Relaxed structures from a DFT study of ZnO (P63mc) with Ta on 2.08% of the Zn sites (8.8×10²⁰ cm⁻³); periodic array of neutral dopants, at the undoped r2SCAN lattice

They can include metastable forms, forms that only their symmetry keeps from distorting, and reference structures, such as a clean host or a free molecule. Many lattices were held, and may come from another functional.

A doped cell (48 O, 1 Ta and 47 Zn atoms), relaxed in r2SCAN on the undoped crystal's lattice:
96
Lattice="0 0 -10.4233 -9.7064 -5.604 0 -9.7064 5.604 0" pbc="T T T"
Zn -13.037 -3.65 -10.365
Zn -9.612 -3.65 -10.365
Zn -17.673 -0.895 -10.365
Zn -4.975 -0.895 -10.365
Zn -12.969 1.743 -10.365
Zn -9.679 1.743 -10.365
O -6.457 -3.728 -8.46
O -14.56 -0.934 -8.463
O -11.324 -0.95 -8.46
O -8.089 -0.934 -8.463
O -1.618 -0.934 -8.475
O -6.485 1.876 -8.46
O -9.667 -3.713 -8.402
O -17.756 -0.911 -8.402
O -4.893 -0.911 -8.402
O -12.942 1.822 -8.402
O -9.707 1.822 -8.402
O -3.275 1.891 -8.402
Zn -8.057 -4.652 -7.787
Zn -11.324 -4.593 -7.838
Zn -16.148 -1.878 -7.794
Zn -6.5 -1.878 -7.794
Zn -3.302 -1.906 -7.838
Zn -12.948 -1.838 -7.794
Zn -9.701 -1.838 -7.794
Zn -14.583 0.914 -7.794
Zn -11.324 0.898 -7.787
Zn -8.065 0.914 -7.794
Zn -4.885 0.952 -7.787
Zn -9.64 3.698 -7.838
O -11.324 -4.646 -5.897
O -3.256 -1.88 -5.897
O -9.685 3.724 -5.897
O -8.07 -4.659 -5.822
O -16.163 -1.874 -5.824
O -12.944 -1.853 -5.824
O -9.704 -1.853 -5.824
O -6.486 -1.874 -5.824
O -14.572 0.924 -5.824
O -11.324 0.913 -5.822
O -8.077 0.924 -5.824
O -4.872 0.945 -5.822
Zn -9.69 -3.726 -5.256
Zn -17.778 -0.925 -5.256
Zn -4.87 -0.925 -5.256
Zn -12.943 1.849 -5.256
Zn -9.706 1.849 -5.256
Zn -3.252 1.878 -5.256
Zn -6.461 -3.73 -5.184
Zn -14.56 -0.934 -5.18
Zn -11.324 -0.946 -5.184
Zn -8.089 -0.934 -5.18
Zn -1.618 -0.934 -5.171
Zn -6.481 1.874 -5.184
O -9.735 -3.762 -3.247
O -6.481 -3.742 -3.213
Zn -3.051 -1.762 -3.154
O -14.56 -0.934 -3.209
O -11.324 -0.922 -3.213
O -8.089 -0.934 -3.209
O -4.816 -0.945 -3.247
Zn -1.618 0.721 -3.154
O -3.207 1.842 -3.247
O -12.933 1.906 -3.247
O -9.715 1.906 -3.247
O -6.461 1.862 -3.213
Zn -9.891 3.842 -3.154
O -8.126 4.659 -3.247
Zn -8.105 -4.679 -2.621
Zn -12.932 -1.891 -2.624
Zn -9.716 -1.891 -2.624
Zn -6.446 -1.865 -2.624
Zn -4.837 0.925 -2.621
Zn -14.545 0.954 -2.624
Zn -11.324 0.953 -2.621
Zn -8.104 0.954 -2.624
Zn -6.496 3.739 -2.624
O -1.618 -0.934 -2.031
O -8.105 -4.679 -0.634
O -12.938 -1.856 -0.645
O -9.711 -1.856 -0.645
O -6.479 -1.878 -0.645
O -14.572 0.932 -0.645
O -8.076 0.932 -0.645
O -4.837 0.925 -0.634
O -11.324 0.953 -0.634
O -6.463 3.726 -0.645
O -11.324 -4.655 -0.189
O -3.248 -1.875 -0.189
O -9.694 3.729 -0.189
Ta -1.618 -0.934 -0.07
Zn -6.472 -3.737 -0.009
Zn -14.56 -0.934 -0.014
Zn -11.324 -0.933 -0.009
Zn -8.089 -0.934 -0.014
Zn -6.47 1.867 -0.009

A doped cell (48 O, 1 Ta and 47 Zn atoms, net moment 0.9 μB), relaxed in r2SCAN on the undoped crystal's lattice:
96
Lattice="0 0 -10.4233 -9.7064 -5.604 0 -9.7064 5.604 0" pbc="T T T"
Zn -12.977 -3.683 -10.399
Zn -9.55 -3.639 -10.357
Zn -4.916 -0.93 -10.399
Zn -12.948 1.684 -10.357
O -6.479 -3.731 -8.453
O -14.586 -0.932 -8.465
O -11.332 -0.93 -8.453
O -8.104 -0.913 -8.465
O -1.754 -0.855 -8.547
O -9.736 1.916 -8.472
O -6.476 1.871 -8.465
O -8.145 4.672 -8.472
O -12.955 -3.722 -8.446
O -9.709 -3.727 -8.41
O -4.872 -0.93 -8.446
O -12.951 1.865 -8.41
Zn -6.507 -1.864 -7.816
Zn -12.963 -1.838 -7.816
Zn -9.708 -1.837 -7.799
Zn -17.786 0.937 -7.802
Zn -14.588 0.92 -7.799
Zn -11.322 0.924 -7.802
Zn -4.87 0.944 -7.799
Zn -8.1 0.954 -7.836
Zn -9.723 3.746 -7.784
Zn -6.494 3.736 -7.836
Zn -11.344 -4.55 -7.733
Zn -3.349 -1.911 -7.733
O -8.094 0.944 -5.867
O -6.482 3.735 -5.867
O -8.088 -4.663 -5.839
O -12.949 -1.87 -5.846
O -9.708 -1.864 -5.833
O -6.472 -1.861 -5.846
O -3.236 -1.864 -5.791
O -14.564 0.933 -5.833
O -11.33 0.931 -5.839
O -4.85 0.932 -5.831
O -1.622 0.933 -5.791
O -9.746 3.759 -5.829
Zn -12.963 -3.718 -5.192
Zn -9.687 -3.72 -5.204
Zn -6.47 -3.726 -5.218
Zn -17.786 -0.924 -5.24
Zn -14.573 -0.94 -5.227
Zn -11.332 -0.94 -5.218
Zn -8.09 -0.919 -5.227
Zn -4.879 -0.924 -5.192
Zn -12.946 1.844 -5.204
Zn -9.71 1.855 -5.24
Zn -6.479 1.872 -5.231
Zn -1.64 -0.921 -5.148
O -17.766 -0.927 -3.259
O -14.554 -0.942 -3.251
O -8.079 -0.934 -3.251
O -9.698 1.839 -3.259
O -6.457 1.86 -3.252
O -12.935 -3.732 -3.205
O -9.688 -3.733 -3.219
O -11.317 -0.943 -3.243
O -4.853 -0.942 -3.205
O -16.166 1.866 -3.243
O -12.935 1.851 -3.219
O -1.63 -0.927 -3.116
Zn -9.65 3.704 -2.778
Zn -11.309 -4.615 -2.663
Zn -12.982 3.695 -2.663
Zn -9.693 -1.851 -2.626
Zn -6.486 -1.881 -2.621
Zn -12.938 -1.848 -2.621
Zn -17.772 0.935 -2.621
Zn -14.567 0.914 -2.626
Zn -11.313 0.914 -2.621
Zn -8.067 0.924 -2.635
Zn -4.853 0.934 -2.615
Zn -6.451 3.722 -2.635
O -8.066 0.95 -0.654
O -6.474 3.709 -0.654
O -9.766 3.771 -0.739
O -12.921 -1.871 -0.64
O -6.458 -1.885 -0.64
O -9.68 -1.849 -0.645
O -17.773 0.916 -0.639
O -14.563 0.901 -0.645
O -11.297 0.924 -0.639
O -4.804 0.905 -0.629
O -11.194 -4.665 -0.538
O -12.881 3.621 -0.538
Ta -1.634 -0.925 -0.063
Zn -14.563 -0.964 -0.013
Zn -11.301 -0.95 0
Zn -17.722 -0.926 -0.003
Zn -8.065 -0.916 -0.013
Zn -9.677 1.8 -0.003
Zn -16.152 1.856 0
Zn -6.442 1.851 -0.009
